Ti8Zn3Pt (C2/m)

This crystal was built from Ti2Pd (I4/mmm) by replacing Pd by Pt, then replacing 75% of the Pt by Zn in an ordered pattern.

The geometry is from r2SCAN (our DFT code, 500 eV cutoff) under symmetry constraints. Values from PBEsol (our DFT code) and SOGGA (VASP) follow a separate relaxation.

Computing times, on virtual CPUs of a shared AMD EPYC server
Method | k-points | One run
r2SCAN (our DFT code) | 7×5×5 | 86 s on 1 CPU
PBEsol (our DFT code) | 7×5×5 | 63 s on 1 CPU
SOGGA (VASP) | 7×5×5 | not given
PBEsol+DMFT (w2dynamics) | 6×6×6 | not given
One run is the wall time to compute the 12-atom cell from scratch, at fixed geometry with those k-points, plus any analysis of its bands, orbitals and charges, which differs between methods. DMFT's k-points and times are for primitive cells, which can have fewer atoms, and one run covers its bands and all the iterations of its loop.

SOGGA is a GGA for solids, which keeps the gradient expansion to second order. The density of states is a broadened average over interpolated bands, and can be 20% or more from the value at the Fermi level itself.

Property | r2SCAN | PBEsol | SOGGA
Formation energy (eV/atom) | −0.339 | −0.308 | −0.303
Volume per atom (Å³) | 16.02 | 15.65 | 15.52
Bulk modulus (GPa) | n/a | 136 | n/a
Density of states within 0.4 eV of E_F (states/eV per atom) | 0.72 | 0.81 | 0.80
Shear modulus (GPa) | n/a | 53 | n/a
Debye temperature from elasticity (K) | n/a | 370 | n/a

It has no band gap in r2SCAN, and the states at the Fermi level are mainly Ti d. The machine-learned potential SevenNet-l3i5 has no result, as it relaxes the crystal to another structure. Dynamical mean-field theory (PBEsol+DMFT in w2dynamics; U = 3.7 eV and J = 0.57 eV on Ti d) describes the paramagnet at 600 K. Such results depend on U and J. The paramagnet is a Fermi liquid. It has a mass enhancement of 1.2 and no large unscreened d moment.

At 0 K, r2SCAN finds no imaginary vibration at the zone centre, though PBEsol finds a vibration that is very soft or unstable. Its r2SCAN energy of mixing from Ti2Pt and Ti2Zn in the I4/mmm structure is −4 meV/atom.

The crystal is monoclinic (C2/m). Its primitive cell in extended XYZ format, in Å:
12
Lattice="-1.5129 -1.5129 5.2383 6.0579 -0.0002 0.0019 -0.0002 6.0579 0.0019" pbc="T T T"
Ti 3.033 3.033 3.526
Ti 3.034 -0.004 3.526
Ti -0.004 3.034 3.526
Ti -0.003 -0.003 3.532
Ti 4.549 1.511 1.716
Ti 4.548 4.548 1.71
Ti 1.512 1.512 1.716
Ti 1.511 4.549 1.716
Zn 0 0 0
Zn 0 3.029 0.001
Zn 3.029 0 0.001
Pt 3.029 3.029 0.002